Relaxed structures: In2GaAsSb2

The amount of Cd in In2GaAsSb2 was varied, by putting it in place of one In atom in cells of 30 and 12 atoms. In each cell the atoms and the lattice relaxed.

Cd substituting for In in In2GaAsSb2 (Imm2), 10% Cd, relaxed in r2SCAN (VASP):
30
Lattice="3.1442 6.5659 -6.6626 -3.1397 -6.5647 -6.6593 -6.2799 8.7518 0.0012" pbc="T T T"
Cd -3.01 6.562 -11.256
In -3.08 2.218 -11.243
Sb -4.793 4.425 -11.2
Sb -4.79 8.705 -11.202
Sb -1.645 -2.202 -8.783
Sb -1.652 2.208 -8.796
In -6.183 4.349 -8.76
Sb -1.684 6.567 -8.799
In -6.195 8.76 -8.77
In 0.083 4.41 -8.729
As -4.568 -4.35 -6.655
Ga -3.251 -2.155 -6.672
As -4.553 0.004 -6.665
Ga -3.252 2.168 -6.682
As -4.564 4.366 -6.657
As 1.723 4.375 -6.653
Ga -3.239 6.56 -6.667
As -4.574 8.742 -6.668
Ga 3.019 6.587 -6.63
Ga -3.251 10.924 -6.637
In -6.222 4.349 -4.58
In 0.082 4.371 -4.574
In -6.196 8.752 -4.573
Sb -1.668 -2.188 -4.537
Sb -1.679 2.185 -4.536
Sb -1.666 6.566 -4.534
In -3.078 2.173 -2.066
Sb -4.816 4.378 -2.118
In -3.045 6.559 -2.067
Sb -4.816 8.74 -2.102

Cd substituting for In in In2GaAsSb2 (Imm2), 10% Cd, relaxed in PBEsol (VASP):
30
Lattice="3.136 6.5513 -6.6394 -3.1303 -6.5519 -6.6373 -6.2396 8.7227 0.003" pbc="T T T"
In -3.063 2.206 -11.2
Sb -4.761 4.422 -11.162
Cd -2.983 6.536 -11.215
Sb -4.751 8.675 -11.158
Sb -1.64 -2.197 -8.752
Sb -1.642 2.205 -8.766
Sb -1.674 6.553 -8.776
In -6.145 4.328 -8.73
In 0.091 4.397 -8.703
In -6.154 8.726 -8.736
Ga -3.239 2.158 -6.653
As -4.546 -4.347 -6.625
Ga -3.248 -2.159 -6.649
As -4.535 0.003 -6.635
As -4.535 4.35 -6.635
As 1.724 4.364 -6.632
Ga -3.222 6.533 -6.644
Ga 3.01 6.564 -6.613
As -4.538 8.712 -6.645
Ga -3.229 10.887 -6.618
In -6.181 4.328 -4.56
In 0.091 4.36 -4.557
In -6.156 8.724 -4.558
Sb -1.662 -2.182 -4.522
Sb -1.667 2.181 -4.517
Sb -1.65 6.547 -4.519
In -3.055 2.161 -2.058
Sb -4.783 4.364 -2.109
In -3.02 6.539 -2.064
Sb -4.782 8.714 -2.098

Cd substituting for In in In2GaAsSb2 (Imm2), 10% Cd, relaxed in LDA (CP2K):
30
Lattice="3.1083 6.5045 -6.5839 -3.1047 -6.5037 -6.5814 -6.187 8.6597 0.0011" pbc="T T T"
In -3.038 2.189 -11.103
Sb -4.722 4.385 -11.069
Cd -2.966 6.489 -11.121
Sb -4.713 8.619 -11.067
Sb -1.627 -2.179 -8.68
Sb -1.629 2.188 -8.691
In -6.099 4.299 -8.66
Sb -1.66 6.505 -8.704
In -6.106 8.664 -8.666
In 0.085 4.364 -8.633
As -4.508 -4.314 -6.57
Ga -3.218 -2.141 -6.593
As -4.501 0.004 -6.577
Ga -3.21 2.143 -6.596
As -4.498 4.319 -6.581
As 1.709 4.333 -6.576
Ga -3.192 6.486 -6.59
Ga 2.986 6.518 -6.557
As -4.5 8.65 -6.591
Ga -3.198 10.809 -6.566
Sb -1.648 -2.164 -4.484
Sb -1.652 2.165 -4.479
In -6.132 4.301 -4.52
In 0.086 4.328 -4.517
Sb -1.636 6.5 -4.484
In -6.106 8.662 -4.518
Sb -4.741 4.332 -2.094
In -2.997 6.492 -2.051
Sb -4.74 8.651 -2.082
In -3.033 2.145 -2.044

Cd substituting for In in In2GaAsSb2 (Imm2), 25% Cd, relaxed in r2SCAN (VASP):
12
Lattice="-6.3859 4.2591 0.0039 6.3888 4.264 -0.0047 3.199 2.1327 -6.6897" pbc="T T T"
As 1.737 8.521 -6.686
Cd 0.17 4.262 -4.603
Sb -1.73 6.349 -4.555
Sb 4.668 6.437 -4.565
In 0.097 8.519 -4.589
Sb 1.466 4.278 -2.135
In -3.102 6.415 -2.085
In 3.325 6.365 -2.094
Sb 1.493 8.506 -2.119
As -1.46 2.141 -0.009
Ga -0.102 4.243 -0.007
Ga 6.259 4.29 -0.005

Cd substituting for In in In2GaAsSb2 (Imm2), 25% Cd, relaxed in PBEsol (VASP):
12
Lattice="-6.3601 4.2274 0.005 6.3652 4.2356 -0.0047 3.1878 2.1176 -6.658" pbc="T T T"
Ga 9.423 6.369 -6.661
As 1.728 8.455 -6.65
Cd 0.176 4.235 -4.583
In 0.089 8.456 -4.564
Sb -1.72 6.289 -4.53
Sb 4.661 6.408 -4.544
Sb 1.457 4.256 -2.134
In 3.323 6.324 -2.087
In -3.09 6.372 -2.074
Sb 1.484 8.445 -2.109
As -1.455 2.125 -0.002
Ga -0.095 4.212 -0.005

Cd substituting for In in In2GaAsSb2 (Imm2), 25% Cd, relaxed in LDA (CP2K):
12
Lattice="-6.3004 4.2081 0.0043 6.3027 4.2122 -0.004 3.1558 2.1059 -6.601" pbc="T T T"
Ga 9.335 6.337 -6.603
As 1.713 8.413 -6.594
Cd 0.164 4.214 -4.544
Sb -1.702 6.266 -4.491
Sb 4.614 6.367 -4.504
In 0.086 8.417 -4.524
Sb 1.443 4.23 -2.116
In -3.065 6.339 -2.059
In 3.28 6.289 -2.071
Sb 1.472 8.403 -2.092
As -1.444 2.113 0
Ga -0.094 4.189 -0.005
